Relaxed structures: ZrNi2Si2

In ZrNi2Si2, one Si atom in 10 was replaced by Li or Co. All runs used one cell of 25 atoms, in which the atoms and the lattice relaxed.

ZrNi2Si2 (I4/mmm), relaxed in BEEF-vdW (VASP):
{"group": "I4/mmm", "cell": {"a": 3.772, "c": 9.744}, "sites": [["Ni", "4d", 0, 0.5, 0.25], ["Si", "4e", 0, 0, 0.3811], ["Zr", "2a", 0, 0, 0]]}

Li substituting for Si in ZrNi2Si2 (I4/mmm), 1 in 10, relaxed in r2SCAN (our DFT code):
{"group": "I4", "cell": {"a": 8.382, "c": 9.645}, "sites": [["Li", "2a", 0, 0, 0.8246], ["Ni", "4b", 0, 0.5, 0.4488], ["Ni", "8c", 0.0977, 0.1997, 0.4487], ["Ni", "8c", 0.1005, 0.2026, 0.9538], ["Si", "2a", 0, 0, 0.5843], ["Si", "8c", 0.1011, 0.6997, 0.0784], ["Si", "8c", 0.1035, 0.6995, 0.3196], ["Zr", "2a", 0, 0, 0.1973], ["Zr", "8c", 0.1008, 0.6961, 0.6985]]}

Li substituting for Si in ZrNi2Si2 (I4/mmm), 1 in 10, relaxed in PBEsol (our DFT code):
{"group": "I4", "cell": {"a": 8.332, "c": 9.639}, "sites": [["Li", "2a", 0, 0, 0.822], ["Ni", "4b", 0, 0.5, 0.4489], ["Ni", "8c", 0.0975, 0.1999, 0.4488], ["Ni", "8c", 0.0998, 0.2012, 0.9535], ["Si", "2a", 0, 0, 0.5849], ["Si", "8c", 0.1011, 0.6997, 0.0793], ["Si", "8c", 0.104, 0.6993, 0.3194], ["Zr", "2a", 0, 0, 0.1978], ["Zr", "8c", 0.1007, 0.6962, 0.6985]]}

Li substituting for Si in ZrNi2Si2 (I4/mmm), 1 in 10, relaxed in BEEF-vdW (VASP):
{"group": "I4", "cell": {"a": 8.431, "c": 9.749}, "sites": [["Li", "2a", 0, 0, 0.8235], ["Ni", "4b", 0, 0.5, 0.4485], ["Ni", "8c", 0.0972, 0.1997, 0.4488], ["Ni", "8c", 0.1004, 0.202, 0.9536], ["Si", "2a", 0, 0, 0.5872], ["Si", "8c", 0.1011, 0.6995, 0.0802], ["Si", "8c", 0.1039, 0.6996, 0.3179], ["Zr", "2a", 0, 0, 0.1976], ["Zr", "8c", 0.1008, 0.696, 0.6981]]}

Li substituting for Si in ZrNi2Si2 (I4/mmm), 1 in 10, relaxed in r2SCAN+rVV10 (our DFT code):
{"group": "I4", "cell": {"a": 8.358, "c": 9.629}, "sites": [["Li", "2a", 0, 0, 0.8241], ["Ni", "4b", 0, 0.5, 0.4489], ["Ni", "8c", 0.0977, 0.1997, 0.4488], ["Ni", "8c", 0.1002, 0.2021, 0.9534], ["Si", "2a", 0, 0, 0.5846], ["Si", "8c", 0.1011, 0.6998, 0.0786], ["Si", "8c", 0.1035, 0.6995, 0.3196], ["Zr", "2a", 0, 0, 0.1975], ["Zr", "8c", 0.1007, 0.6963, 0.6987]]}

Li substituting for Si in ZrNi2Si2 (I4/mmm), 1 in 10, relaxed in HSE06 (our DFT code):
{"group": "I4", "cell": {"a": 8.418, "c": 9.527}, "sites": [["Li", "2a", 0, 0, 0.8295], ["Ni", "4b", 0, 0.5, 0.4482], ["Ni", "8c", 0.0976, 0.1995, 0.4496], ["Ni", "8c", 0.101, 0.2045, 0.953], ["Si", "2a", 0, 0, 0.5851], ["Si", "8c", 0.101, 0.7005, 0.0764], ["Si", "8c", 0.1027, 0.7008, 0.3204], ["Zr", "2a", 0, 0, 0.1979], ["Zr", "8c", 0.1008, 0.6953, 0.6983]]}

Co substituting for Si in ZrNi2Si2 (I4/mmm), 1 in 10, relaxed in r2SCAN (our DFT code):
{"group": "I4", "cell": {"a": 8.334, "c": 9.727}, "sites": [["Co", "2a", 0, 0, 0.7944], ["Ni", "4b", 0, 0.5, 0.4509], ["Ni", "8c", 0.0972, 0.1941, 0.9512], ["Ni", "8c", 0.1003, 0.2016, 0.4487], ["Si", "2a", 0, 0, 0.5762], ["Si", "8c", 0.0993, 0.6996, 0.0815], ["Si", "8c", 0.1018, 0.6986, 0.3215], ["Zr", "2a", 0, 0, 0.2028], ["Zr", "8c", 0.0983, 0.7049, 0.7033]]}

Co substituting for Si in ZrNi2Si2 (I4/mmm), 1 in 10, relaxed in PBEsol (our DFT code):
{"group": "I4", "cell": {"a": 8.285, "c": 9.724}, "sites": [["Co", "2a", 0, 0, 0.7939], ["Ni", "4b", 0, 0.5, 0.4513], ["Ni", "8c", 0.0968, 0.1937, 0.9508], ["Ni", "8c", 0.1004, 0.2019, 0.4487], ["Si", "2a", 0, 0, 0.5761], ["Si", "8c", 0.0994, 0.6998, 0.0823], ["Si", "8c", 0.102, 0.6984, 0.3211], ["Zr", "2a", 0, 0, 0.2029], ["Zr", "8c", 0.0984, 0.7047, 0.7032]]}

Co substituting for Si in ZrNi2Si2 (I4/mmm), 1 in 10, relaxed in BEEF-vdW (VASP):
{"group": "I4", "cell": {"a": 8.382, "c": 9.844}, "sites": [["Co", "2a", 0, 0, 0.7937], ["Ni", "4b", 0, 0.5, 0.4512], ["Ni", "8c", 0.0972, 0.1947, 0.9519], ["Ni", "8c", 0.1003, 0.202, 0.4483], ["Si", "2a", 0, 0, 0.5763], ["Si", "8c", 0.0996, 0.6994, 0.0837], ["Si", "8c", 0.1022, 0.6983, 0.3197], ["Zr", "2a", 0, 0, 0.2028], ["Zr", "8c", 0.0987, 0.7039, 0.7025]]}

Co substituting for Si in ZrNi2Si2 (I4/mmm), 1 in 10, relaxed in r2SCAN+rVV10 (our DFT code):
{"group": "I4", "cell": {"a": 8.311, "c": 9.712}, "sites": [["Co", "2a", 0, 0, 0.7945], ["Ni", "4b", 0, 0.5, 0.4509], ["Ni", "8c", 0.0971, 0.1941, 0.9511], ["Ni", "8c", 0.1003, 0.2016, 0.4488], ["Si", "2a", 0, 0, 0.5763], ["Si", "8c", 0.0993, 0.6996, 0.0817], ["Si", "8c", 0.1018, 0.6986, 0.3214], ["Zr", "2a", 0, 0, 0.2027], ["Zr", "8c", 0.0984, 0.7048, 0.7032]]}

Co substituting for Si in ZrNi2Si2 (I4/mmm), 1 in 10, relaxed in HSE06 (our DFT code):
{"group": "I4", "cell": {"a": 8.317, "c": 9.712}, "sites": [["Co", "2a", 0, 0, 0.7901], ["Ni", "4b", 0, 0.5, 0.4517], ["Ni", "8c", 0.0969, 0.1943, 0.9527], ["Ni", "8c", 0.1014, 0.2019, 0.4476], ["Si", "2a", 0, 0, 0.5728], ["Si", "8c", 0.0993, 0.6993, 0.0818], ["Si", "8c", 0.1016, 0.6978, 0.3222], ["Zr", "2a", 0, 0, 0.204], ["Zr", "8c", 0.0976, 0.7076, 0.7031]]}
